Relaxed structures: Mn3IrN

Biaxial strain was applied to Mn3IrN in the (001) plane. Positive strain is tensile. The atoms and the rest of the lattice relaxed, so that the only stress is the imposed one.

Mn3IrN (Pm-3m), -0.5% biaxial strain in the (001) plane, relaxed in PBEsol (Quantum ESPRESSO) (doubtful):
{"group": "P4/mmm", "cell": {"a": 3.694, "c": 3.724}, "sites": [["Ir", "1a", 0, 0, 0], ["Mn", "1c", 0.5, 0.5, 0], ["Mn", "2e", 0, 0.5, 0.5], ["N", "1d", 0.5, 0.5, 0.5]]}

Mn3IrN (Pm-3m), +0.5% biaxial strain in the (001) plane, relaxed in PBEsol (Quantum ESPRESSO) (doubtful):
{"group": "P4/mmm", "cell": {"a": 3.731, "c": 3.702}, "sites": [["Ir", "1a", 0, 0, 0], ["Mn", "1c", 0.5, 0.5, 0], ["Mn", "2e", 0, 0.5, 0.5], ["N", "1d", 0.5, 0.5, 0.5]]}

Mn3IrN (Pm-3m), +1% biaxial strain in the (001) plane, relaxed in PBEsol (Quantum ESPRESSO) (doubtful):
{"group": "P4/mmm", "cell": {"a": 3.75, "c": 3.691}, "sites": [["Ir", "1a", 0, 0, 0], ["Mn", "1c", 0.5, 0.5, 0], ["Mn", "2e", 0, 0.5, 0.5], ["N", "1d", 0.5, 0.5, 0.5]]}

Mn3IrN (Pm-3m), +1% biaxial strain in the (001) plane, other dimensions held, relaxed in PBEsol (Quantum ESPRESSO) (doubtful):
{"group": "P4/mmm", "cell": {"a": 3.75, "c": 3.713}, "sites": [["Ir", "1a", 0, 0, 0], ["Mn", "1c", 0.5, 0.5, 0], ["Mn", "2e", 0, 0.5, 0.5], ["N", "1d", 0.5, 0.5, 0.5]]}
